Relaxed structures: CdHg2Te3

In CdHg2Te3, one Hg atom in 12 (site 3 of 4) was replaced by Ga or Au. All runs used one cell of 36 atoms, in which the atoms and the lattice relaxed.

CdHg2Te3 (P3m1), relaxed in vdW-DF3-opt1 (Quantum ESPRESSO):
{"group": "P3m1", "cell": {"a": 4.629, "c": 22.671}, "sites": [["Cd", "1a", 0, 0, 0.5002], ["Cd", "1c", "2/3", "1/3", 0.8327], ["Hg", "1a", 0, 0, 0.9995], ["Hg", "1b", "1/3", "2/3", 0.1667], ["Hg", "1b", "1/3", "2/3", 0.6668], ["Hg", "1c", "2/3", "1/3", 0.3341], ["Te", "1a", 0, 0, 0.1244], ["Te", "1a", 0, 0, 0.6248], ["Te", "1b", "1/3", "2/3", 0.2917], ["Te", "1b", "1/3", "2/3", 0.7921], ["Te", "1c", "2/3", "1/3", 0.4594], ["Te", "1c", "2/3", "1/3", 0.9574]]}

CdHg2Te3 (P3m1), relaxed in SOGGA (VASP):
{"group": "P3m1", "cell": {"a": 4.583, "c": 22.446}, "sites": [["Cd", "1a", 0, 0, 0.5002], ["Cd", "1c", "2/3", "1/3", 0.833], ["Hg", "1a", 0, 0, 0.9998], ["Hg", "1b", "1/3", "2/3", 0.1666], ["Hg", "1b", "1/3", "2/3", 0.6668], ["Hg", "1c", "2/3", "1/3", 0.3337], ["Te", "1a", 0, 0, 0.1246], ["Te", "1a", 0, 0, 0.625], ["Te", "1b", "1/3", "2/3", 0.2915], ["Te", "1b", "1/3", "2/3", 0.7919], ["Te", "1c", "2/3", "1/3", 0.4588], ["Te", "1c", "2/3", "1/3", 0.958]]}

CdHg2Te3 (P3m1), relaxed in HSE06 (our DFT code):
{"group": "P3m1", "cell": {"a": 4.639, "c": 22.683}, "sites": [["Cd", "1a", 0, 0, 0.5005], ["Cd", "1b", "1/3", "2/3", 0.167], ["Hg", "1a", 0, 0, 0.9998], ["Hg", "1b", "1/3", "2/3", 0.6669], ["Hg", "1c", "2/3", "1/3", 0.3332], ["Hg", "1c", "2/3", "1/3", 0.8335], ["Te", "1a", 0, 0, 0.375], ["Te", "1a", 0, 0, 0.8748], ["Te", "1b", "1/3", "2/3", 0.0416], ["Te", "1b", "1/3", "2/3", 0.5415], ["Te", "1c", "2/3", "1/3", 0.2081], ["Te", "1c", "2/3", "1/3", 0.7082]]}

Ga substituting for Hg (site 3 of 4) in CdHg2Te3 (P3m1), 1 in 12, relaxed in r2SCAN (our DFT code):
{"group": "P31m", "cell": {"a": 8.088, "c": 22.479}, "sites": [["Cd", "1a", 0, 0, 0.1665], ["Cd", "2b", "1/3", "2/3", 0.1668], ["Cd", "3c", 0, 0.6664, 0.5002], ["Ga", "1a", 0, 0, 0.6665], ["Hg", "2b", "1/3", "2/3", 0.6666], ["Hg", "3c", 0, 0.3239, 0.8375], ["Hg", "3c", 0, 0.3366, 0.3345], ["Hg", "3c", 0, 0.666, 0.0018], ["Te", "1a", 0, 0, 0.0393], ["Te", "1a", 0, 0, 0.5469], ["Te", "2b", "1/3", "2/3", 0.0401], ["Te", "2b", "1/3", "2/3", 0.5401], ["Te", "3c", 0, 0.3153, 0.7055], ["Te", "3c", 0, 0.3334, 0.2073], ["Te", "3c", 0, 0.6601, 0.8728], ["Te", "3c", 0, 0.6698, 0.3749]]}

Ga substituting for Hg (site 3 of 4) in CdHg2Te3 (P3m1), 1 in 12, relaxed in PBEsol (our DFT code):
{"group": "P31m", "cell": {"a": 8.004, "c": 22.272}, "sites": [["Cd", "1a", 0, 0, 0.8334], ["Cd", "2b", "1/3", "2/3", 0.8331], ["Cd", "3c", 0, 0.667, 0.4999], ["Ga", "1a", 0, 0, 0.333], ["Hg", "2b", "1/3", "2/3", 0.3339], ["Hg", "3c", 0, 0.3259, 0.1633], ["Hg", "3c", 0, 0.3362, 0.6656], ["Hg", "3c", 0, 0.6661, 0.9984], ["Te", "1a", 0, 0, 0.4534], ["Te", "1a", 0, 0, 0.9602], ["Te", "2b", "1/3", "2/3", 0.46], ["Te", "2b", "1/3", "2/3", 0.9596], ["Te", "3c", 0, 0.3186, 0.294], ["Te", "3c", 0, 0.3335, 0.7925], ["Te", "3c", 0, 0.6614, 0.1268], ["Te", "3c", 0, 0.6694, 0.6251]]}

Ga substituting for Hg (site 3 of 4) in CdHg2Te3 (P3m1), 1 in 12, relaxed in SOGGA (VASP):
{"group": "P31m", "cell": {"a": 7.976, "c": 22.175}, "sites": [["Cd", "1a", 0, 0, 0.1665], ["Cd", "2b", "1/3", "2/3", 0.1667], ["Cd", "3c", 0, 0.6672, 0.5002], ["Ga", "1a", 0, 0, 0.6673], ["Hg", "2b", "1/3", "2/3", 0.6664], ["Hg", "3c", 0, 0.326, 0.8367], ["Hg", "3c", 0, 0.3363, 0.3345], ["Hg", "3c", 0, 0.6661, 0.0015], ["Te", "1a", 0, 0, 0.0395], ["Te", "1a", 0, 0, 0.5468], ["Te", "2b", "1/3", "2/3", 0.0402], ["Te", "2b", "1/3", "2/3", 0.5402], ["Te", "3c", 0, 0.3187, 0.7061], ["Te", "3c", 0, 0.3335, 0.2075], ["Te", "3c", 0, 0.6614, 0.8731], ["Te", "3c", 0, 0.6695, 0.3747]]}

Ga substituting for Hg (site 3 of 4) in CdHg2Te3 (P3m1), 1 in 12, relaxed in HSE06 (our DFT code):
{"group": "P31m", "cell": {"a": 8.072, "c": 22.57}, "sites": [["Cd", "1a", 0, 0, 0.1666], ["Cd", "2b", "1/3", "2/3", 0.1668], ["Cd", "3c", 0, 0.6664, 0.5006], ["Ga", "1a", 0, 0, 0.6676], ["Hg", "2b", "1/3", "2/3", 0.6669], ["Hg", "3c", 0, 0.3263, 0.8352], ["Hg", "3c", 0, 0.3354, 0.3341], ["Hg", "3c", 0, 0.6662, 0.0007], ["Te", "1a", 0, 0, 0.04], ["Te", "1a", 0, 0, 0.5477], ["Te", "2b", "1/3", "2/3", 0.0406], ["Te", "2b", "1/3", "2/3", 0.5407], ["Te", "3c", 0, 0.3168, 0.7057], ["Te", "3c", 0, 0.3335, 0.2079], ["Te", "3c", 0, 0.6619, 0.8733], ["Te", "3c", 0, 0.6689, 0.3752]]}

Au substituting for Hg (site 3 of 4) in CdHg2Te3 (P3m1), 1 in 12, relaxed in r2SCAN (our DFT code):
{"group": "P31m", "cell": {"a": 8.021, "c": 22.616}, "sites": [["Au", "1a", 0, 0, 0.3328], ["Cd", "1a", 0, 0, 0.8331], ["Cd", "2b", "1/3", "2/3", 0.833], ["Cd", "3c", 0, 0.67, 0.4974], ["Hg", "2b", "1/3", "2/3", 0.3303], ["Hg", "3c", 0, 0.3329, 0.6656], ["Hg", "3c", 0, 0.336, 0.1702], ["Hg", "3c", 0, 0.6663, 0.0014], ["Te", "1a", 0, 0, 0.4546], ["Te", "1a", 0, 0, 0.9587], ["Te", "2b", "1/3", "2/3", 0.4576], ["Te", "2b", "1/3", "2/3", 0.9585], ["Te", "3c", 0, 0.3213, 0.2944], ["Te", "3c", 0, 0.3333, 0.7917], ["Te", "3c", 0, 0.6666, 0.6237], ["Te", "3c", 0, 0.668, 0.1264]]}

Au substituting for Hg (site 3 of 4) in CdHg2Te3 (P3m1), 1 in 12, relaxed in PBEsol (our DFT code):
{"group": "P31m", "cell": {"a": 7.952, "c": 22.373}, "sites": [["Au", "1a", 0, 0, 0.6673], ["Cd", "1a", 0, 0, 0.1669], ["Cd", "2b", "1/3", "2/3", 0.167], ["Cd", "3c", 0, 0.3299, 0.5023], ["Hg", "2b", "1/3", "2/3", 0.6693], ["Hg", "3c", 0, 0.3336, 0.999], ["Hg", "3c", 0, 0.6648, 0.8303], ["Hg", "3c", 0, 0.667, 0.3345], ["Te", "1a", 0, 0, 0.0412], ["Te", "1a", 0, 0, 0.5457], ["Te", "2b", "1/3", "2/3", 0.0414], ["Te", "2b", "1/3", "2/3", 0.5422], ["Te", "3c", 0, 0.3323, 0.8736], ["Te", "3c", 0, 0.3333, 0.3762], ["Te", "3c", 0, "2/3", 0.2083], ["Te", "3c", 0, 0.6789, 0.7055]]}

Au substituting for Hg (site 3 of 4) in CdHg2Te3 (P3m1), 1 in 12, relaxed in SOGGA (VASP):
{"group": "P31m", "cell": {"a": 7.922, "c": 22.283}, "sites": [["Au", "1a", 0, 0, 0.6674], ["Cd", "1a", 0, 0, 0.1668], ["Cd", "2b", "1/3", "2/3", 0.1669], ["Cd", "3c", 0, 0.3298, 0.5023], ["Hg", "2b", "1/3", "2/3", 0.6695], ["Hg", "3c", 0, 0.3336, 0.9989], ["Hg", "3c", 0, 0.6647, 0.8302], ["Hg", "3c", 0, 0.6669, 0.3346], ["Te", "1a", 0, 0, 0.041], ["Te", "1a", 0, 0, 0.5461], ["Te", "2b", "1/3", "2/3", 0.0412], ["Te", "2b", "1/3", "2/3", 0.5424], ["Te", "3c", 0, 0.3322, 0.8734], ["Te", "3c", 0, 0.3332, 0.3762], ["Te", "3c", 0, 0.6667, 0.2084], ["Te", "3c", 0, 0.6792, 0.7054]]}

Au substituting for Hg (site 3 of 4) in CdHg2Te3 (P3m1), 1 in 12, relaxed in HSE06 (our DFT code):
{"group": "P31m", "cell": {"a": 7.987, "c": 22.724}, "sites": [["Au", "1a", 0, 0, 0.333], ["Cd", "1a", 0, 0, 0.8335], ["Cd", "2b", "1/3", "2/3", 0.8332], ["Cd", "3c", 0, 0.6711, 0.4982], ["Hg", "2b", "1/3", "2/3", 0.3317], ["Hg", "3c", 0, 0.3325, 0.6664], ["Hg", "3c", 0, 0.336, 0.1699], ["Hg", "3c", 0, 0.6664, 0.0016], ["Te", "1a", 0, 0, 0.4541], ["Te", "1a", 0, 0, 0.9586], ["Te", "2b", "1/3", "2/3", 0.4569], ["Te", "2b", "1/3", "2/3", 0.9584], ["Te", "3c", 0, 0.3225, 0.2932], ["Te", "3c", 0, 0.3332, 0.7912], ["Te", "3c", 0, 0.6661, 0.6237], ["Te", "3c", 0, 0.668, 0.1259]]}
